Relaxed structures: Ge2SiN4

In Ge2SiN4, a fraction x of the Si atoms was replaced by Sn. Every composition used one cell of 14 atoms with 2 of these sites, and the atoms and the lattice relaxed.

Ge4SnSiN8 (Pm), relaxed in PBEsol:
{"group": "Pm", "cell": {"a": 8.118, "b": 3.109, "c": 8.147, "beta": 119.86}, "sites": [["Ge", "1a", 0.7693, 0, 0.5979], ["Ge", "1b", 0.1662, 0.5, 0.7531], ["Ge", "1b", 0.2236, 0.5, 0.4077], ["Ge", "1b", 0.5959, 0.5, 0.836], ["N", "1a", 0.0276, 0, 0.6937], ["N", "1a", 0.2895, 0, 0.3361], ["N", "1a", 0.6789, 0, 0.9859], ["N", "1a", 0.6899, 0, 0.343], ["N", "1b", 0.3291, 0.5, 0.0036], ["N", "1b", 0.3354, 0.5, 0.6669], ["N", "1b", 0.6979, 0.5, 0.6726], ["N", "1b", 0.9584, 0.5, 0.2966], ["Si", "1a", 0.8301, 0, 0.2365], ["Sn", "1a", 0.4083, 0, 0.1705]]}
